Relaxed structures: In4NPAs2

One point defect at a time was put into In4NPAs2: N vacancy; As vacancy; In vacancy. The perfect cell has 32 atoms. Its lattice was held, and the atoms relaxed.

In4NPAs2 (P-42m), relaxed in r2SCAN+D3(BJ)-ATM:
{"group": "P-42m", "cell": {"a": 5.749, "c": 5.766}, "sites": [["As", "2f", 0, 0.5, 0.5], ["In", "4n", 0.2279, 0.2279, 0.2205], ["N", "1a", 0, 0, 0], ["P", "1d", 0.5, 0.5, 0]]}

A neutral N vacancy in In4NPAs2 (P-42m), 32-atom cell, relaxed in r2SCAN:
{"group": "I-42m", "cell": {"a": 11.54, "c": 11.566}, "sites": [["As", "16j", 0.0008, 0.2511, 0.2489], ["In", "8i", 0.1114, 0.1114, 0.3878], ["In", "8i", 0.1239, 0.1239, 0.8873], ["In", "16j", 0.1126, 0.3862, 0.6094], ["N", "2b", 0, 0, 0.5], ["N", "4c", 0, 0.5, 0], ["P", "8i", 0.2448, 0.2448, 0.5022]]}

A neutral N vacancy in In4NPAs2 (P-42m), 32-atom cell, relaxed in PBEsol:
{"group": "I-42m", "cell": {"a": 11.489, "c": 11.539}, "sites": [["As", "16j", 0.0002, 0.2503, 0.7521], ["In", "8i", 0.1114, 0.1114, 0.3873], ["In", "8i", 0.1211, 0.1211, 0.8914], ["In", "16j", 0.1129, 0.3861, 0.6095], ["N", "2b", 0, 0, 0.5], ["N", "4c", 0, 0.5, 0], ["P", "8i", 0.245, 0.245, 0.5019]]}

A neutral N vacancy in In4NPAs2 (P-42m), 32-atom cell, relaxed in r2SCAN+D3(BJ)-ATM:
{"group": "I-42m", "cell": {"a": 11.497, "c": 11.531}, "sites": [["As", "16j", 0.0002, 0.2504, 0.2481], ["In", "8i", 0.1115, 0.1115, 0.3874], ["In", "8i", 0.1219, 0.1219, 0.8902], ["In", "16j", 0.1127, 0.386, 0.6097], ["N", "2b", 0, 0, 0.5], ["N", "4c", 0, 0.5, 0], ["P", "8i", 0.245, 0.245, 0.502]]}

A neutral As vacancy in In4NPAs2 (P-42m), 32-atom cell, relaxed in r2SCAN:
{"group": "I222", "cell": {"a": 11.54, "b": 11.54, "c": 11.566}, "sites": [["As", "2a", 0, 0, 0], ["As", "2b", 0, 0.5, 0.5], ["As", "2d", 0, 0.5, 0], ["As", "8k", 0.2309, 0.2261, 0.4963], ["In", "8k", 0.0854, 0.1066, 0.3505], ["In", "8k", 0.1122, 0.3567, 0.6389], ["In", "8k", 0.1148, 0.3634, 0.1419], ["In", "8k", 0.1261, 0.1437, 0.8708], ["N", "8k", 0.0045, 0.2462, 0.7568], ["P", "8k", 0.2472, 0.4992, 0.2576]]}

A neutral As vacancy in In4NPAs2 (P-42m), 32-atom cell, relaxed in PBEsol:
{"group": "I222", "cell": {"a": 11.489, "b": 11.489, "c": 11.539}, "sites": [["As", "2a", 0, 0, 0], ["As", "2b", 0, 0.5, 0.5], ["As", "2d", 0, 0.5, 0], ["As", "8k", 0.2309, 0.2243, 0.4959], ["In", "8k", 0.084, 0.105, 0.3512], ["In", "8k", 0.1125, 0.3558, 0.6388], ["In", "8k", 0.1141, 0.3629, 0.1433], ["In", "8k", 0.1266, 0.1438, 0.8707], ["N", "8k", 0.0047, 0.2455, 0.7564], ["P", "8k", 0.2469, 0.4996, 0.2575]]}

A neutral As vacancy in In4NPAs2 (P-42m), 32-atom cell, relaxed in r2SCAN+D3(BJ)-ATM:
{"group": "I222", "cell": {"a": 11.497, "b": 11.497, "c": 11.531}, "sites": [["As", "2a", 0, 0, 0], ["As", "2b", 0, 0.5, 0.5], ["As", "2d", 0, 0.5, 0], ["As", "8k", 0.2304, 0.2254, 0.4961], ["In", "8k", 0.0848, 0.1058, 0.351], ["In", "8k", 0.1121, 0.3564, 0.6389], ["In", "8k", 0.1148, 0.3633, 0.1422], ["In", "8k", 0.1264, 0.1439, 0.871], ["N", "8k", 0.0044, 0.2458, 0.7568], ["P", "8k", 0.2472, 0.4995, 0.2576]]}

A neutral In vacancy in In4NPAs2 (P-42m), 32-atom cell, relaxed in r2SCAN (doubtful: the result may have an error that comes from the set-up or the analysis):
31
Lattice="-5.77 -5.77 -5.7828 5.77 -5.77 -5.7828 5.77 -5.77 5.7828" pbc="T T T"
In 1.324 -10.216 -7.146
N 0.016 -11.524 -5.88
P 2.893 -8.647 -5.906
P 2.915 -14.41 -5.759
N 5.775 -11.56 -5.757
P -2.87 -8.625 -5.759
N -0.02 -5.765 -5.757
N 5.587 -5.953 -5.555
In 1.334 -12.728 -4.536
In -1.188 -10.206 -4.536
In 4.357 -10.246 -4.524
In 1.294 -7.183 -4.524
In 7.034 -7.089 -4.486
In 4.451 -4.506 -4.486
As 5.677 -14.309 -2.905
As 5.749 -8.725 -2.88
As -2.769 -5.863 -2.905
As 2.815 -5.791 -2.88
As 2.438 -11.048 -2.79
As 0.492 -9.102 -2.79
In 7.089 -10.244 -1.251
In 4.443 -7.097 -1.27
In 1.296 -4.451 -1.251
In 4.333 -12.683 -1.245
In -1.143 -7.207 -1.245
P 2.846 -8.694 -0.157
In 4.418 -10.148 1.231
In 1.392 -7.122 1.231
As 5.811 -8.61 2.866
As 2.93 -5.729 2.866
In 4.516 -7.024 4.52

A neutral In vacancy in In4NPAs2 (P-42m), 32-atom cell, relaxed in PBEsol (doubtful: the result may have an error that comes from the set-up or the analysis):
31
Lattice="-5.7447 -5.7447 -5.7693 5.7447 -5.7447 -5.7693 5.7447 -5.7447 5.7693" pbc="T T T"
In 1.318 -10.171 -7.119
In 4.484 -7.005 -7.022
P 2.874 -8.615 -5.863
N 0.021 -11.468 -5.846
P 2.901 -14.344 -5.749
N 5.751 -11.514 -5.746
P -2.855 -8.588 -5.749
N -0.025 -5.739 -5.746
N 5.574 -5.915 -5.564
In 1.349 -12.66 -4.508
In 4.342 -10.23 -4.505
In -1.171 -10.141 -4.508
In 1.259 -7.148 -4.505
In 7.006 -7.054 -4.485
In 4.435 -4.483 -4.485
As 5.663 -14.249 -2.902
As 5.721 -8.681 -2.873
As -2.76 -5.826 -2.902
As 2.808 -5.768 -2.873
As 2.444 -10.996 -2.736
As 0.493 -9.045 -2.736
In 4.307 -12.617 -1.264
In -1.128 -7.183 -1.264
In 7.056 -10.202 -1.243
In 4.431 -7.058 -1.248
In 1.287 -4.434 -1.243
P 2.801 -8.688 -0.229
In 4.386 -10.093 1.199
In 1.396 -7.104 1.199
As 5.778 -8.576 2.854
As 2.914 -5.712 2.854

A neutral In vacancy in In4NPAs2 (P-42m), 32-atom cell, relaxed in r2SCAN+D3(BJ)-ATM (doubtful: the result may have an error that comes from the set-up or the analysis):
31
Lattice="-5.7486 -5.7486 -5.7657 5.7486 -5.7486 -5.7657 5.7486 -5.7486 5.7657" pbc="T T T"
In 1.319 -10.178 -7.125
N 0.015 -11.482 -5.861
P 2.884 -8.613 -5.888
P 2.904 -14.355 -5.743
N 5.753 -11.519 -5.738
P -2.858 -8.593 -5.743
N -0.022 -5.744 -5.738
N 5.58 -5.917 -5.549
In 1.332 -12.681 -4.521
In -1.184 -10.165 -4.521
In 4.341 -10.212 -4.51
In 1.285 -7.156 -4.51
In 7.012 -7.059 -4.474
In 4.438 -4.485 -4.474
As 5.654 -14.252 -2.893
As 5.728 -8.692 -2.873
As -2.755 -5.843 -2.893
As 2.806 -5.769 -2.873
As 2.427 -11.006 -2.774
As 0.492 -9.071 -2.774
In 4.422 -7.075 -1.261
In 4.309 -12.628 -1.245
In 7.061 -10.207 -1.245
In -1.131 -7.189 -1.245
In 1.29 -4.436 -1.245
P 2.821 -8.676 -0.17
In 4.397 -10.107 1.226
In 1.39 -7.1 1.226
As 5.789 -8.579 2.856
As 2.918 -5.708 2.856
In 4.504 -6.994 4.505
